Relaxed structures: Be2Sn2PAs3

In Be2Sn2PAs3, a fraction x of the Sn atoms was replaced by Pb. Every composition used one cell of 8 atoms with 2 of these sites, and the atoms and the lattice relaxed.

Be2Sn2PAs3 (C2), relaxed in N12 (VASP):
{"group": "C2", "cell": {"a": 12.344, "b": 5.502, "c": 5.502, "beta": 116.34}, "sites": [["As", "2a", 0, 0.7983, 0], ["As", "4c", 0.2498, 0.7426, 0.6907], ["Be", "4c", 0.1211, 0.9996, 0.3806], ["P", "2b", 0, 0.1922, 0.5], ["Sn", "4c", 0.1241, 0.4863, 0.8699]]}

Be2SnPbPAs3 (P1), relaxed in N12 (VASP):
8
Lattice="6.8196 0.0016 -0.0041 4.5641 5.0666 -0.001 -2.2436 -0.9959 4.9736" pbc="T T T"
As 4.958 4.062 0.019
Sn 4.019 1.705 0.644
As 1.636 2.15 1.594
Be 0.519 0.23 1.89
P 5.27 0.438 2.432
Be 8.618 3.837 3.072
As 1.9 -0.665 3.408
Pb 5.187 2.231 4.33

Be2Pb2PAs3 (C2), relaxed in N12 (VASP):
{"group": "C2", "cell": {"a": 12.575, "b": 5.591, "c": 5.597, "beta": 116.29}, "sites": [["As", "2a", 0, 0.813, 0], ["As", "4c", 0.2495, 0.7421, 0.6739], ["Be", "4c", 0.1204, 0.9998, 0.3809], ["P", "2b", 0, 0.178, 0.5], ["Pb", "4c", 0.1248, 0.4863, 0.8715]]}
